Crystal record: Cu4P (I4/m)

This crystal was modelled from Cu4As (I4/m) by replacing As by P.

PBEsol: plane-wave DFT (our DFT code), gave the structure
HSE06: hybrid DFT (our DFT code), relaxed for itself
MACE-MPA-0: machine-learned potential, relaxed for itself
HSE12: hybrid DFT (our DFT code), relaxed for itself

Computing times, on virtual CPUs of a shared AMD EPYC server
Method | k-points | One run
PBEsol (our DFT code) | 11×11×11 | 32 s on 1 CPU
r2SCAN (our DFT code) | 11×11×11 | 27 s on 1 CPU
HSE06 (our DFT code) | 9×9×9 | 33 s on 6 CPUs
HSE12 (our DFT code) | 9×9×9 | 35 s on 6 CPUs
RPA@r2SCAN (VASP) | n/a | not given
MACE-MPA-0 | n/a | under 1 s on 1 CPU
One run is the wall time to compute the 5-atom cell from scratch, at fixed geometry with those k-points, plus any analysis of its bands, orbitals and charges, which differs between methods. The RPA's time for a cell covers about twenty starts of its program, on the primitive cell and several k-meshes, which count as one run.

PBEsol: This metal's shear constants change too much with the k-mesh or smearing to give. The formation energy's elemental references include orthorhombic P. HSE06 tends to make a metal's bands too wide and its moments too large, so a GGA is often nearer to measurement. HSE12 tends to make a metal's bands too wide and its moments too large, so a GGA is often nearer to measurement. HSE12 is a refit of the screened hybrid HSE06, with more exact exchange. The density of states is a broadened average over interpolated bands, and can be 20% or more from the value at the Fermi level itself.

The crystal is tetragonal (I4/m). Its primitive cell in extended XYZ format, in Å:
5
Lattice="-3.9709 -1.831 0 3.9709 -1.831 0 0 1.831 3.9709" pbc="T T T"
Cu 0.772 0 2.319
Cu -0.772 -1.831 1.652
Cu -1.652 0 3.199
Cu 1.652 -1.831 0.772
P 0 0 0

Property | PBEsol | HSE06 | MACE-MPA-0 | HSE12
Formation energy (eV/atom) | −0.006 | 0.003 | 0.025 | n/a
Volume per atom (Å³) | 11.55 | 12.13 | 12.09 | 12.12
Bulk modulus (GPa) | 157 | 126 | 129 | 125
Density of states at E_F (states/eV per atom) | 0.29 | 0.22 | n/a | 0.20
Highest phonon at Γ (cm⁻¹) | 230 | 230 | 210 | 239

It has no band gap in PBEsol, and the states at the Fermi level are mainly P p, Cu d and Cu s. It has none in HSE06 or HSE12 either.

At 0 K, PBEsol finds no imaginary vibration at the zone centre, though HSE06 finds it unstable, with imaginary vibration at the zone centre (down to 84i cm⁻¹). The RPA's numerical error is about 5 meV per atom in a crystal with a clear gap and 15 in one without, or at times three times that, so it doesn't resolve smaller differences. In RPA@r2SCAN (VASP), at the PBEsol geometry and so with some strain energy, this crystal's formation energy from the elements is 0.033 eV/atom.